Relaxed structures: Co4NbV3

In Co4NbV3, every Co atom was replaced by Ni, Ir or Pt. Each began in the structure of Co4NbV3, and the atoms and the lattice relaxed within its symmetry.

Co4NbV3 (I4/mmm), relaxed in optPBE-vdW (VASP):
{"group": "I4/mmm", "cell": {"a": 5.298, "c": 7.055}, "sites": [["Co", "8f", 0.25, 0.25, 0.25], ["Nb", "2a", 0, 0, 0], ["V", "2b", 0, 0, 0.5], ["V", "4c", 0, 0.5, 0]]}

Co4NbV3 (I4/mmm), relaxed in r2SCAN+rVV10 (our DFT code):
{"group": "I4/mmm", "cell": {"a": 5.241, "c": 6.962}, "sites": [["Co", "8f", 0.25, 0.25, 0.25], ["Nb", "2a", 0, 0, 0], ["V", "2b", 0, 0, 0.5], ["V", "4c", 0, 0.5, 0]]}

Co4NbV3 (I4/mmm), relaxed in HSEsol (our DFT code):
{"group": "I4/mmm", "cell": {"a": 5.173, "c": 6.913}, "sites": [["Co", "8f", 0.25, 0.25, 0.25], ["Nb", "2a", 0, 0, 0], ["V", "2b", 0, 0, 0.5], ["V", "4c", 0, 0.5, 0]]}

Ni4NbV3 (I4/mmm), relaxed in PBEsol (our DFT code):
{"group": "I4/mmm", "cell": {"a": 5.087, "c": 7.45}, "sites": [["Nb", "2a", 0, 0, 0], ["Ni", "8f", 0.25, 0.25, 0.25], ["V", "2b", 0, 0, 0.5], ["V", "4c", 0, 0.5, 0]]}

Ni4NbV3 (I4/mmm), relaxed in optPBE-vdW (VASP):
{"group": "I4/mmm", "cell": {"a": 5.168, "c": 7.557}, "sites": [["Nb", "2a", 0, 0, 0], ["Ni", "8f", 0.25, 0.25, 0.25], ["V", "2b", 0, 0, 0.5], ["V", "4c", 0, 0.5, 0]]}

Ni4NbV3 (I4/mmm), relaxed in r2SCAN+rVV10 (our DFT code):
{"group": "I4/mmm", "cell": {"a": 5.094, "c": 7.473}, "sites": [["Nb", "2a", 0, 0, 0], ["Ni", "8f", 0.25, 0.25, 0.25], ["V", "2b", 0, 0, 0.5], ["V", "4c", 0, 0.5, 0]]}

Ni4NbV3 (I4/mmm), relaxed in HSE06 (our DFT code):
{"group": "I4/mmm", "cell": {"a": 5.066, "c": 7.548}, "sites": [["Nb", "2a", 0, 0, 0], ["Ni", "8f", 0.25, 0.25, 0.25], ["V", "2b", 0, 0, 0.5], ["V", "4c", 0, 0.5, 0]]}

Ir4NbV3 (I4/mmm), unstable to distortion according to a learned potential, relaxed in optPBE-vdW (VASP):
{"group": "I4/mmm", "cell": {"a": 5.589, "c": 7.487}, "sites": [["Ir", "8f", 0.25, 0.25, 0.25], ["Nb", "2a", 0, 0, 0], ["V", "2b", 0, 0, 0.5], ["V", "4c", 0, 0.5, 0]]}

Ir4NbV3 (I4/mmm), unstable to distortion according to a learned potential, relaxed in r2SCAN+rVV10 (our DFT code):
{"group": "I4/mmm", "cell": {"a": 5.528, "c": 7.395}, "sites": [["Ir", "8f", 0.25, 0.25, 0.25], ["Nb", "2a", 0, 0, 0], ["V", "2b", 0, 0, 0.5], ["V", "4c", 0, 0.5, 0]]}

Ir4NbV3 (I4/mmm), unstable to distortion according to a learned potential, relaxed in HSE06 (our DFT code):
{"group": "I4/mmm", "cell": {"a": 5.511, "c": 7.397}, "sites": [["Ir", "8f", 0.25, 0.25, 0.25], ["Nb", "2a", 0, 0, 0], ["V", "2b", 0, 0, 0.5], ["V", "4c", 0, 0.5, 0]]}

Pt4NbV3 (I4/mmm), relaxed in PBEsol (our DFT code):
{"group": "I4/mmm", "cell": {"a": 5.396, "c": 7.872}, "sites": [["Nb", "2a", 0, 0, 0], ["Pt", "8f", 0.25, 0.25, 0.25], ["V", "2b", 0, 0, 0.5], ["V", "4c", 0, 0.5, 0]]}

Pt4NbV3 (I4/mmm), relaxed in optPBE-vdW (VASP):
{"group": "I4/mmm", "cell": {"a": 5.48, "c": 7.979}, "sites": [["Nb", "2a", 0, 0, 0], ["Pt", "8f", 0.25, 0.25, 0.25], ["V", "2b", 0, 0, 0.5], ["V", "4c", 0, 0.5, 0]]}

Pt4NbV3 (I4/mmm), relaxed in r2SCAN+rVV10 (our DFT code):
{"group": "I4/mmm", "cell": {"a": 5.41, "c": 7.896}, "sites": [["Nb", "2a", 0, 0, 0], ["Pt", "8f", 0.25, 0.25, 0.25], ["V", "2b", 0, 0, 0.5], ["V", "4c", 0, 0.5, 0]]}

Pt4NbV3 (I4/mmm), relaxed in HSEsol (our DFT code):
{"group": "I4/mmm", "cell": {"a": 5.36, "c": 7.855}, "sites": [["Nb", "2a", 0, 0, 0], ["Pt", "8f", 0.25, 0.25, 0.25], ["V", "2b", 0, 0, 0.5], ["V", "4c", 0, 0.5, 0]]}

Pt4NbV3 (I4/mmm), relaxed in HSE06 (our DFT code):
{"group": "I4/mmm", "cell": {"a": 5.398, "c": 7.913}, "sites": [["Nb", "2a", 0, 0, 0], ["Pt", "8f", 0.25, 0.25, 0.25], ["V", "2b", 0, 0, 0.5], ["V", "4c", 0, 0.5, 0]]}

Pt4NbV3 (I4/mmm), held on the lattice of Co4NbV3, relaxed in r2SCAN (our DFT code):
{"group": "I4/mmm", "cell": {"a": 5.256, "c": 6.978}, "sites": [["Nb", "2a", 0, 0, 0], ["Pt", "8f", 0.25, 0.25, 0.25], ["V", "2b", 0, 0, 0.5], ["V", "4c", 0, 0.5, 0]]}

Pt4NbV3 (I4/mmm), held on the lattice of Co4NbV3, relaxed in PBEsol (our DFT code):
{"group": "I4/mmm", "cell": {"a": 5.222, "c": 6.967}, "sites": [["Nb", "2a", 0, 0, 0], ["Pt", "8f", 0.25, 0.25, 0.25], ["V", "2b", 0, 0, 0.5], ["V", "4c", 0, 0.5, 0]]}

Pt4NbV3 (I4/mmm), held on the lattice of Co4NbV3, relaxed in optPBE-vdW (VASP):
{"group": "I4/mmm", "cell": {"a": 5.298, "c": 7.055}, "sites": [["Nb", "2a", 0, 0, 0], ["Pt", "8f", 0.25, 0.25, 0.25], ["V", "2b", 0, 0, 0.5], ["V", "4c", 0, 0.5, 0]]}

Pt4NbV3 (I4/mmm), held on the lattice of Co4NbV3, relaxed in r2SCAN+rVV10 (our DFT code):
{"group": "I4/mmm", "cell": {"a": 5.24, "c": 6.963}, "sites": [["Nb", "2a", 0, 0, 0], ["Pt", "8f", 0.25, 0.25, 0.25], ["V", "2b", 0, 0, 0.5], ["V", "4c", 0, 0.5, 0]]}

Pt4NbV3 (I4/mmm), held on the lattice of Co4NbV3, relaxed in HSE06 (our DFT code):
{"group": "I4/mmm", "cell": {"a": 5.222, "c": 6.96}, "sites": [["Nb", "2a", 0, 0, 0], ["Pt", "8f", 0.25, 0.25, 0.25], ["V", "2b", 0, 0, 0.5], ["V", "4c", 0, 0.5, 0]]}
